Crystal record: In2SnS4 (Cmcm)

In2SnS4 was modelled from Sc2SnS4 (Cmcm) by replacing Sc by In.

Structure relaxed by r2SCAN in the program VASP. Also run on that structure: the hybrid HSE06 (VASP). Relaxed separately: PBEsol (VASP).

Computing times, on virtual CPUs of a shared Intel Xeon server
Method | k-points | One run
r2SCAN (VASP) | 9×9×3 | not given
r2SCAN (GPAW) | 9×9×3 | 11 min on 8 CPUs
PBEsol (VASP) | 9×9×3 | not given
MS-B86bl (VASP) | 9×9×3 | not given
HSE06 (VASP) | 5×5×2 | not given
One run is the wall time to compute the 14-atom cell from scratch, at fixed geometry with those k-points, plus any analysis of its bands, orbitals and charges, which differs between methods.

A machine-learned potential finds that this structure, once disturbed, distorts and gains at least 15 meV per atom. The formation energy's elemental references include the S8 molecule.

The crystal is orthorhombic (Cmcm). Its primitive cell in fractional coordinates:
a, b, c = 6.614, 6.614, 12.69 Å; α, β, γ = 90°, 90°, 145.81°
S 0 0 0
S 0 0 0.5
S 0.553 0.447 0.25
S 0.447 0.553 0.75
S 0.7294 0.2706 0.6167
S 0.2706 0.7294 0.3833
S 0.2706 0.7294 0.1167
S 0.7294 0.2706 0.8833
In 0.6414 0.3586 0.0646
In 0.3586 0.6414 0.9354
In 0.3586 0.6414 0.5646
In 0.6414 0.3586 0.4354
Sn 0.9041 0.0959 0.25
Sn 0.0959 0.9041 0.75

Band gap (eV): r2SCAN gives 0.32, HSE06 gives 0.66, PBEsol gives 0.00
Formation energy (eV/atom): r2SCAN gives −0.639, PBEsol gives −0.537
Volume per atom (Å³): r2SCAN gives 22.28, PBEsol gives 21.63
Harmonic-mean electron mass (m_e): r2SCAN gives 0.292
Harmonic-mean hole mass (m_e): r2SCAN gives 0.38

In r2SCAN the gap is indirect; the valence edge is mainly S p and Sn s; the conduction edge is mainly In s and S p.

At 0 K, the machine-learned potential MACE-MPA-0 finds it unstable, with imaginary vibration at the zone centre (down to 94i cm⁻¹).